Relaxed structures: NaNbO3

Biaxial strain was applied to NaNbO3 in the (11-20) plane. Positive strain is tensile. Indices refer to the conventional cell of the ordered crystal (R3m). The atoms and the rest of the lattice relaxed, so that the only stress is the imposed one.

NaNbO3 (R3m), +1.2% biaxial strain in the (11-20) plane, relaxed in PBE (Quantum ESPRESSO):
{"group": "Cm", "cell": {"a": 5.741, "b": 5.581, "c": 4.046, "beta": 90.56}, "sites": [["Na", "2a", 0.0134, 0, 0.9827], ["Nb", "2a", 0.4935, 0, 0.5013], ["O", "2a", 0.4627, 0, 0.0385], ["O", "4b", 0.2119, 0.2469, 0.542]]}

NaNbO3 (R3m), +2.4% biaxial strain in the (11-20) plane, relaxed in PBE (Quantum ESPRESSO):
{"group": "Cm", "cell": {"a": 5.809, "b": 5.536, "c": 4.094, "beta": 90.56}, "sites": [["Na", "2a", 0.018, 0, 0.9795], ["Nb", "2a", 0.4929, 0, 0.4978], ["O", "2a", 0.4629, 0, 0.0424], ["O", "4b", 0.2098, 0.2463, 0.5434]]}

NaNbO3 (R3m), +3.6% biaxial strain in the (11-20) plane, relaxed in PBE (Quantum ESPRESSO):
{"group": "Cm", "cell": {"a": 5.877, "b": 5.497, "c": 4.141, "beta": 90.56}, "sites": [["Na", "2a", 0.0248, 0, 0.9788], ["Nb", "2a", 0.4925, 0, 0.4947], ["O", "2a", 0.4623, 0, 0.0459], ["O", "4b", 0.207, 0.2457, 0.5435]]}

NaNbO3 (R3m), +3.6% biaxial strain in the (11-20) plane, other dimensions held, relaxed in PBE (Quantum ESPRESSO):
{"group": "Cm", "cell": {"a": 5.877, "b": 5.634, "c": 4.141, "beta": 90.56}, "sites": [["Na", "2a", 0.0273, 0, 0.9782], ["Nb", "2a", 0.4958, 0, 0.4965], ["O", "2a", 0.4603, 0, 0.0471], ["O", "4b", 0.2051, 0.2481, 0.5424]]}
